Relaxed structures: CaAuAs

In CaAuAs, one As atom in 9 (next to 3 Au and 6 Ca) was replaced by Si, S or Ge. All runs used one cell of 27 atoms, in which the atoms and the lattice relaxed.

CaAuAs (P31m), relaxed in r2SCAN (VASP):
{"group": "P31m", "cell": {"a": 7.19, "c": 4.245}, "sites": [["As", "1a", 0, 0, 0.0003], ["As", "2b", "1/3", "2/3", 0.5002], ["Au", "3c", 0, 0.7372, 0.4997], ["Ca", "3c", 0, 0.4073, 0.0001]]}

CaAuAs (started in P31m), relaxed in PBEsol (VASP):
{"group": "P-62m", "cell": {"a": 7.091, "c": 4.222}, "sites": [["As", "1b", 0, 0, 0.5], ["As", "2c", "1/3", "2/3", 0], ["Au", "3f", 0, 0.2586, 0], ["Ca", "3g", 0, 0.5904, 0.5]]}

CaAuAs (P31m), relaxed in SOGGA (VASP):
{"group": "P31m", "cell": {"a": 7.046, "c": 4.217}, "sites": [["As", "1a", 0, 0, 0.9999], ["As", "2b", "1/3", "2/3", 0.4999], ["Au", "3c", 0, 0.2567, 0.5001], ["Ca", "3c", 0, 0.5892, 0]]}

Si substituting for As (next to 3 Au and 6 Ca) in CaAuAs (P31m), 1 in 9, relaxed in r2SCAN (VASP):
{"group": "R3", "cell": {"a": 12.476, "c": 12.694}, "sites": [["As", "3a", 0, 0, 0.5008], ["As", "3a", 0, 0, 0.8329], ["As", "9b", 0.0013, 0.6668, 0.0004], ["As", "9b", 0.002, 0.3337, 0.1668], ["Au", "9b", 0.0693, 0.8487, 0.1673], ["Au", "9b", 0.0861, 0.8395, 0.5013], ["Au", "9b", 0.0877, 0.5778, 0.4974], ["Ca", "9b", 0.1951, 0.4683, 0.0025], ["Ca", "9b", 0.1956, 0.4682, 0.6644], ["Ca", "9b", 0.1968, 0.4683, 0.3332], ["Si", "3a", 0, 0, 0.1664]]}

Si substituting for As (next to 3 Au and 6 Ca) in CaAuAs (P31m), 1 in 9, relaxed in PBEsol (VASP):
{"group": "R3", "cell": {"a": 12.264, "c": 12.676}, "sites": [["As", "3a", 0, 0, 0.5011], ["As", "3a", 0, 0, 0.8324], ["As", "9b", 0.0018, 0.6674, 0.0002], ["As", "9b", 0.0022, 0.3339, 0.1667], ["Au", "9b", 0.0727, 0.8455, 0.1669], ["Au", "9b", 0.0836, 0.8357, 0.5013], ["Au", "9b", 0.0858, 0.5794, 0.4983], ["Ca", "9b", 0.1948, 0.4705, 0.0019], ["Ca", "9b", 0.1952, 0.4701, 0.6648], ["Ca", "9b", 0.1957, 0.4694, 0.3333], ["Si", "3a", 0, 0, 0.1665]]}

Si substituting for As (next to 3 Au and 6 Ca) in CaAuAs (P31m), 1 in 9, relaxed in SOGGA (VASP):
{"group": "R3", "cell": {"a": 12.183, "c": 12.666}, "sites": [["As", "3a", 0, 0, 0.5011], ["As", "3a", 0, 0, 0.8324], ["As", "9b", 0.0019, 0.6676, 0.0003], ["As", "9b", 0.0022, 0.334, 0.1667], ["Au", "9b", 0.0732, 0.8442, 0.1669], ["Au", "9b", 0.0826, 0.8344, 0.5014], ["Au", "9b", 0.0853, 0.58, 0.4982], ["Ca", "9b", 0.1946, 0.4709, 0.0017], ["Ca", "9b", 0.1949, 0.4705, 0.6649], ["Ca", "9b", 0.1954, 0.4697, 0.3333], ["Si", "3a", 0, 0, 0.1665]]}

S substituting for As (next to 3 Au and 6 Ca) in CaAuAs (P31m), 1 in 9, relaxed in r2SCAN (VASP):
{"group": "R3", "cell": {"a": 12.769, "c": 12.479}, "sites": [["As", "3a", 0, 0, 0.4942], ["As", "3a", 0, 0, 0.8377], ["As", "9b", 0.0011, 0.343, 0.1634], ["As", "9b", 0.0112, 0.6735, 0.9811], ["Au", "9b", 0.0372, 0.5478, 0.8256], ["Au", "9b", 0.0895, 0.8513, 0.5081], ["Au", "9b", 0.095, 0.5696, 0.5213], ["Ca", "9b", 0.1886, 0.0487, 0.3187], ["Ca", "9b", 0.1962, 0.0698, 0.6721], ["Ca", "9b", 0.2021, 0.4641, 0.6784], ["S", "3a", 0, 0, 0.1619]]}

S substituting for As (next to 3 Au and 6 Ca) in CaAuAs (P31m), 1 in 9, relaxed in PBEsol (VASP):
{"group": "R3", "cell": {"a": 12.461, "c": 12.437}, "sites": [["As", "3a", 0, 0, 0.4961], ["As", "3a", 0, 0, 0.8388], ["As", "9b", 0.0005, 0.6659, 0.3325], ["As", "9b", 0.0048, 0.3352, 0.5006], ["Au", "9b", 0.0488, 0.5583, 0.8311], ["Au", "9b", 0.0852, 0.8416, 0.8401], ["Au", "9b", 0.0891, 0.5756, 0.1618], ["Ca", "9b", 0.1927, 0.0585, 0.3225], ["Ca", "9b", 0.1938, 0.0598, 0.6693], ["Ca", "9b", 0.196, 0.0608, 0.0089], ["S", "3a", 0, 0, 0.1652]]}

S substituting for As (next to 3 Au and 6 Ca) in CaAuAs (P31m), 1 in 9, relaxed in SOGGA (VASP):
{"group": "R3", "cell": {"a": 12.368, "c": 12.427}, "sites": [["As", "3a", 0, 0, 0.1716], ["As", "3a", 0, 0, 0.8294], ["As", "9b", 0.0004, 0.6679, 0.9991], ["As", "9b", 0.0044, 0.3352, 0.8336], ["Au", "9b", 0.0527, 0.5612, 0.1647], ["Au", "9b", 0.0845, 0.8402, 0.1726], ["Au", "9b", 0.0878, 0.5761, 0.4964], ["Ca", "9b", 0.1929, 0.0583, 0.6567], ["Ca", "9b", 0.1939, 0.0593, 0.0021], ["Ca", "9b", 0.1958, 0.0604, 0.3416], ["S", "3a", 0, 0, 0.4985]]}

Ge substituting for As (next to 3 Au and 6 Ca) in CaAuAs (P31m), 1 in 9, relaxed in r2SCAN (VASP):
{"group": "R3", "cell": {"a": 12.472, "c": 12.717}, "sites": [["As", "3a", 0, 0, 0.5008], ["As", "3a", 0, 0, 0.8329], ["As", "9b", 0.0003, 0.6674, 0.3342], ["As", "9b", 0.0019, 0.3345, 0.1669], ["Au", "9b", 0.0766, 0.8445, 0.1678], ["Au", "9b", 0.0855, 0.8393, 0.5004], ["Au", "9b", 0.0878, 0.5778, 0.4973], ["Ca", "9b", 0.1959, 0.4689, 0.0014], ["Ca", "9b", 0.1963, 0.469, 0.6655], ["Ca", "9b", 0.1967, 0.469, 0.3332], ["Ge", "3a", 0, 0, 0.1664]]}

Ge substituting for As (next to 3 Au and 6 Ca) in CaAuAs (P31m), 1 in 9, relaxed in PBEsol (VASP):
{"group": "R3", "cell": {"a": 12.271, "c": 12.698}, "sites": [["As", "3a", 0, 0, 0.166], ["As", "3a", 0, 0, 0.8342], ["As", "9b", 0.0008, 0.6669, 0.3337], ["As", "9b", 0.0019, 0.3347, 0.5001], ["Au", "9b", 0.0786, 0.8411, 0.5004], ["Au", "9b", 0.0834, 0.8359, 0.8339], ["Au", "9b", 0.0859, 0.5794, 0.8318], ["Ca", "9b", 0.1954, 0.4706, 0.3343], ["Ca", "9b", 0.1956, 0.4703, 0.999], ["Ca", "9b", 0.1958, 0.4701, 0.6667], ["Ge", "3a", 0, 0, 0.4998]]}

Ge substituting for As (next to 3 Au and 6 Ca) in CaAuAs (P31m), 1 in 9, relaxed in SOGGA (VASP):
{"group": "R3", "cell": {"a": 12.189, "c": 12.688}, "sites": [["As", "3a", 0, 0, 0.1659], ["As", "3a", 0, 0, 0.834], ["As", "9b", 0.0008, 0.6669, 0.3335], ["As", "9b", 0.0018, 0.3347, 0.5001], ["Au", "9b", 0.0789, 0.8398, 0.5008], ["Au", "9b", 0.0828, 0.8348, 0.834], ["Au", "9b", 0.0855, 0.5803, 0.832], ["Ca", "9b", 0.195, 0.4709, 0.3341], ["Ca", "9b", 0.1952, 0.4707, 0.9991], ["Ca", "9b", 0.1954, 0.4705, 0.6666], ["Ge", "3a", 0, 0, 0.4997]]}
